Orthorhombic TaNb2BiO10 from first principles

TaNb2BiO10 was built from TaNb2VO10 (Amm2; itself made from Ta2O5 by substitution) by replacing V by Bi.

Our DFT code relaxed the cell in r2SCAN, with our DFT code's soft PAW datasets, plane waves to 500 eV, Gaussian smearing of 0.02 eV. That geometry also served for the hybrid HSE06 (VASP). A copy was also relaxed with PBE (our DFT code).

Computing times, on virtual CPUs of a shared Intel Xeon (Granite Rapids) server
Method | k-points | One run
r2SCAN (our DFT code) | 4×4×4 | 2.7 min on 1 CPU
r2SCAN (VASP) | 4×4×4 | not given
PBE (our DFT code) | 4×4×4 | 2.4 min on 1 CPU
r2SCAN (our DFT code, second run) | 4×4×4 | 62 s on 1 CPU
HSE06 (VASP) | 2×3×3 | not given
One run is the wall time to compute the 14-atom cell from scratch, at fixed geometry with those k-points, plus any analysis of its bands, orbitals and charges, which differs between methods.

Spin-orbit coupling is left out of the properties listed below, though the crystal holds Bi.

{"space_group": "Amm2 (No. 38)", "abc_angstrom": [7.183, 7.177, 9.567], "angles": [90, 90, 90], "sites": [["O", "2a", 0, 0, 0.9974], ["O", "4c", 0.2753, 0, 0.1756], ["O", "4d", 0, 0.2177, 0.3028], ["O", "2b", 0.5, 0, 0.5096], ["O", "4c", 0.2213, 0, 0.7008], ["O", "4e", 0.5, 0.2877, 0.3165], ["Bi", "2b", 0.5, 0, 0.2973], ["Nb", "2a", 0, 0, 0.1988], ["Nb", "2a", 0, 0, 0.8005], ["Ta", "2b", 0.5, 0, 0.7051]]}

Ta has 5 O at 1.86 to 2.00 Å; Nb has 5 O at 1.85 to 2.03 Å; Bi has 5 O at 1.99 to 2.07 Å.

Property | Method and value
Band gap (eV) | r2SCAN gives 1.90, HSE06 gives 2.96, PBE gives 1.20
Formation energy (eV/atom) | r2SCAN gives −2.275, PBE gives −2.122
Volume per atom (Å³) | r2SCAN gives 17.61, PBE gives 18.10
Harmonic-mean electron mass (m_e) | r2SCAN gives 1.074, PBE gives 1.012
Highest TO phonon at Γ (cm⁻¹) | PBE gives 927

In r2SCAN the gap is indirect; the valence edge is mainly O p; the conduction edge is mainly O p and Bi s.

At 0 K, PBE finds it unstable against strain.